Relaxed structures: YRh2GaSi

In YRh2GaSi, every Si atom was replaced by Ge, Sn or Pb. Each began in the structure of YRh2GaSi, and the atoms and the lattice relaxed within its symmetry.

YRh2GaSi (P4/nmm), relaxed in PBEsol:
{"group": "P4/nmm", "origin": 2, "cell": {"a": 4.054, "c": 10.126}, "sites": [["Ga", "2b", 0.25, 0.75, 0.5], ["Rh", "2a", 0.25, 0.75, 0], ["Rh", "2c", 0.25, 0.25, 0.3543], ["Si", "2c", 0.25, 0.25, 0.1242], ["Y", "2c", 0.25, 0.25, 0.7533]]}

YRh2GaSi (P4/nmm), relaxed in HSE06:
{"group": "P4/nmm", "origin": 2, "cell": {"a": 4.07, "c": 10.152}, "sites": [["Ga", "2b", 0.25, 0.75, 0.5], ["Rh", "2a", 0.25, 0.75, 0], ["Rh", "2c", 0.25, 0.25, 0.3528], ["Si", "2c", 0.25, 0.25, 0.1228], ["Y", "2c", 0.25, 0.25, 0.7539]]}

YRh2GaSn (P4/nmm), unstable to distortion according to a learned potential, relaxed in r2SCAN:
{"group": "P4/nmm", "origin": 2, "cell": {"a": 4.314, "c": 10.368}, "sites": [["Ga", "2b", 0.25, 0.75, 0.5], ["Rh", "2a", 0.25, 0.75, 0], ["Rh", "2c", 0.25, 0.25, 0.385], ["Sn", "2c", 0.25, 0.25, 0.1391], ["Y", "2c", 0.25, 0.25, 0.7411]]}

YRh2GaPb (P4/nmm), relaxed in r2SCAN:
{"group": "P4/nmm", "origin": 2, "cell": {"a": 4.22, "c": 11.215}, "sites": [["Ga", "2b", 0.25, 0.75, 0.5], ["Pb", "2c", 0.25, 0.25, 0.1428], ["Rh", "2a", 0.25, 0.75, 0], ["Rh", "2c", 0.25, 0.25, 0.3805], ["Y", "2c", 0.25, 0.25, 0.7155]]}

YRh2GaPb (P4/nmm), relaxed in HSE06 (doubtful: it relaxed to a cell whose proportions differ from the given one's by over 8%):
{"group": "P4/nmm", "origin": 2, "cell": {"a": 4.318, "c": 10.635}, "sites": [["Ga", "2b", 0.25, 0.75, 0.5], ["Pb", "2c", 0.25, 0.25, 0.1431], ["Rh", "2a", 0.25, 0.75, 0], ["Rh", "2c", 0.25, 0.25, 0.3893], ["Y", "2c", 0.25, 0.25, 0.7387]]}

YRh2GaGe (P4/nmm), held on the lattice of YRh2GaSi, relaxed in PBEsol:
{"group": "P4/nmm", "origin": 2, "cell": {"a": 4.054, "c": 10.126}, "sites": [["Ga", "2b", 0.25, 0.75, 0.5], ["Ge", "2c", 0.25, 0.25, 0.1307], ["Rh", "2a", 0.25, 0.75, 0], ["Rh", "2c", 0.25, 0.25, 0.3634], ["Y", "2c", 0.25, 0.25, 0.7515]]}

YRh2GaGe (P4/nmm), held on the lattice of YRh2GaSi, relaxed in r2SCAN:
{"group": "P4/nmm", "origin": 2, "cell": {"a": 4.088, "c": 10.128}, "sites": [["Ga", "2b", 0.25, 0.75, 0.5], ["Ge", "2c", 0.25, 0.25, 0.1302], ["Rh", "2a", 0.25, 0.75, 0], ["Rh", "2c", 0.25, 0.25, 0.3641], ["Y", "2c", 0.25, 0.25, 0.7509]]}
